Relaxed structures: SnSi3Ge4

In SnSi3Ge4, one Ge atom in 16 (next to 4 Si) was replaced by As or Sb. All runs used one cell of 32 atoms, in which the atoms and the lattice relaxed.

As substituting for Ge (next to 4 Si) in SnSi3Ge4 (Amm2), 1 in 16, relaxed in PBEsol (GPAW):
{"group": "Imm2", "cell": {"a": 8.095, "b": 16.114, "c": 11.385}, "sites": [["As", "2a", 0, 0, 0.8744], ["Ge", "2a", 0, 0, 0.3623], ["Ge", "2b", 0, 0.5, 0.3651], ["Ge", "2b", 0, 0.5, 0.8756], ["Ge", "4d", 0, 0.2494, 0.3623], ["Ge", "4d", 0, 0.2503, 0.8742], ["Ge", "8e", 0.2372, 0.3747, 0.1305], ["Ge", "8e", 0.238, 0.1246, 0.1307], ["Si", "4c", 0.2425, 0.5, 0.2484], ["Si", "4c", 0.2497, 0, 0.2503], ["Si", "4d", 0, 0.1267, 0.0017], ["Si", "4d", 0, 0.3751, 0.0007], ["Si", "8e", 0.2487, 0.2499, 0.2495], ["Sn", "4d", 0, 0.1246, 0.5012], ["Sn", "4d", 0, 0.3741, 0.501]]}

As substituting for Ge (next to 4 Si) in SnSi3Ge4 (Amm2), 1 in 16, relaxed in PBE (CP2K):
{"group": "Imm2", "cell": {"a": 8.198, "b": 16.313, "c": 11.545}, "sites": [["As", "2a", 0, 0, 0.8749], ["Ge", "2a", 0, 0, 0.3619], ["Ge", "2b", 0, 0.5, 0.3643], ["Ge", "2b", 0, 0.5, 0.8758], ["Ge", "4d", 0, 0.2495, 0.362], ["Ge", "4d", 0, 0.2501, 0.8744], ["Ge", "8e", 0.2367, 0.3747, 0.1304], ["Ge", "8e", 0.2381, 0.1246, 0.131], ["Si", "4c", 0.2417, 0.5, 0.2481], ["Si", "4c", 0.249, 0, 0.2503], ["Si", "4d", 0, 0.1266, 0.0027], ["Si", "4d", 0, 0.375, 0.0008], ["Si", "8e", 0.248, 0.2501, 0.2496], ["Sn", "4d", 0, 0.1247, 0.5008], ["Sn", "4d", 0, 0.3742, 0.5005]]}

Sb substituting for Ge (next to 4 Si) in SnSi3Ge4 (Amm2), 1 in 16, relaxed in PBEsol (GPAW):
{"group": "Imm2", "cell": {"a": 8.122, "b": 16.206, "c": 11.421}, "sites": [["Ge", "2a", 0, 0, 0.3622], ["Ge", "2b", 0, 0.5, 0.3655], ["Ge", "2b", 0, 0.5, 0.8753], ["Ge", "4d", 0, 0.2493, 0.3622], ["Ge", "4d", 0, 0.2507, 0.8744], ["Ge", "8e", 0.2357, 0.3733, 0.1278], ["Ge", "8e", 0.241, 0.1255, 0.1335], ["Sb", "2a", 0, 0, 0.8753], ["Si", "4c", 0.2335, 0.5, 0.2407], ["Si", "4c", 0.2498, 0, 0.2507], ["Si", "4d", 0, 0.1331, 0.0098], ["Si", "4d", 0, 0.3749, 0.998], ["Si", "8e", 0.2494, 0.2508, 0.2506], ["Sn", "4d", 0, 0.1245, 0.5005], ["Sn", "4d", 0, 0.3737, 0.5006]]}

Sb substituting for Ge (next to 4 Si) in SnSi3Ge4 (Amm2), 1 in 16, relaxed in PBE (CP2K):
{"group": "Imm2", "cell": {"a": 8.226, "b": 16.419, "c": 11.606}, "sites": [["Ge", "2a", 0, 0, 0.3618], ["Ge", "2b", 0, 0.5, 0.3644], ["Ge", "2b", 0, 0.5, 0.8755], ["Ge", "4d", 0, 0.2495, 0.3618], ["Ge", "4d", 0, 0.2508, 0.8749], ["Ge", "8e", 0.2353, 0.3734, 0.1278], ["Ge", "8e", 0.2406, 0.1256, 0.1338], ["Sb", "2a", 0, 0, 0.8759], ["Si", "4c", 0.2333, 0.5, 0.2405], ["Si", "4c", 0.2491, 0, 0.2507], ["Si", "4d", 0, 0.1332, 0.0104], ["Si", "4d", 0, 0.3749, 0.9984], ["Si", "8e", 0.2488, 0.2508, 0.2506], ["Sn", "4d", 0, 0.1246, 0.4999], ["Sn", "4d", 0, 0.3738, 0.5002]]}
